Relaxed structures: SrPbHf2O6

A uniaxial stress strained SrPbHf2O6 along [010]. Positive strain is tensile. Indices refer to the conventional cell of the ordered crystal (Amm2). The atoms and the rest of the lattice relaxed, so that the only stress is the imposed one.

SrPbHf2O6 (Amm2), relaxed in PBEsol (Quantum ESPRESSO):
{"group": "Amm2", "cell": {"a": 4.134, "b": 8.173, "c": 8.157}, "sites": [["Hf", "4e", 0.5, 0.2486, 0.7549], ["O", "2b", 0.5, 0, 0.3117], ["O", "2b", 0.5, 0, 0.7315], ["O", "4d", 0, 0.2333, 0.2727], ["O", "4e", 0.5, 0.2001, 0.0116], ["Pb", "2a", 0, 0, 0.4765], ["Sr", "2a", 0, 0, 0.9938]]}

SrPbHf2O6 (Amm2), -0.8% uniaxial strain along [010], relaxed in PBEsol (Quantum ESPRESSO):
{"group": "Amm2", "cell": {"a": 4.143, "b": 8.108, "c": 8.165}, "sites": [["Hf", "4e", 0.5, 0.2495, 0.7544], ["O", "2b", 0.5, 0, 0.3149], ["O", "2b", 0.5, 0, 0.7304], ["O", "4d", 0, 0.2338, 0.2724], ["O", "4e", 0.5, 0.1991, 0.0116], ["Pb", "2a", 0, 0, 0.4783], ["Sr", "2a", 0, 0, 0.9917]]}

SrPbHf2O6 (Amm2), -1.6% uniaxial strain along [010], relaxed in PBEsol (Quantum ESPRESSO):
{"group": "Amm2", "cell": {"a": 4.151, "b": 8.043, "c": 8.176}, "sites": [["Hf", "4e", 0.5, 0.2496, 0.2539], ["O", "2b", 0.5, 0, 0.3184], ["O", "2b", 0.5, 0, 0.7295], ["O", "4d", 0, 0.234, 0.272], ["O", "4e", 0.5, 0.1981, 0.0115], ["Pb", "2a", 0, 0, 0.4798], ["Sr", "2a", 0, 0, 0.9894]]}

SrPbHf2O6 (Amm2), -2.4% uniaxial strain along [010], relaxed in PBEsol (Quantum ESPRESSO):
{"group": "Amm2", "cell": {"a": 4.159, "b": 7.977, "c": 8.19}, "sites": [["Hf", "4e", 0.5, 0.2486, 0.2531], ["O", "2b", 0.5, 0, 0.3222], ["O", "2b", 0.5, 0, 0.7293], ["O", "4d", 0, 0.234, 0.2716], ["O", "4e", 0.5, 0.1972, 0.0115], ["Pb", "2a", 0, 0, 0.4813], ["Sr", "2a", 0, 0, 0.9868]]}

SrPbHf2O6 (Amm2), -2.4% uniaxial strain along [010], other dimensions held, relaxed in PBEsol (Quantum ESPRESSO):
{"group": "Amm2", "cell": {"a": 4.134, "b": 7.977, "c": 8.157}, "sites": [["Hf", "4e", 0.5, 0.2488, 0.2534], ["O", "2b", 0.5, 0, 0.3217], ["O", "2b", 0.5, 0, 0.727], ["O", "4d", 0, 0.2342, 0.2714], ["O", "4e", 0.5, 0.1963, 0.0111], ["Pb", "2a", 0, 0, 0.4832], ["Sr", "2a", 0, 0, 0.9884]]}
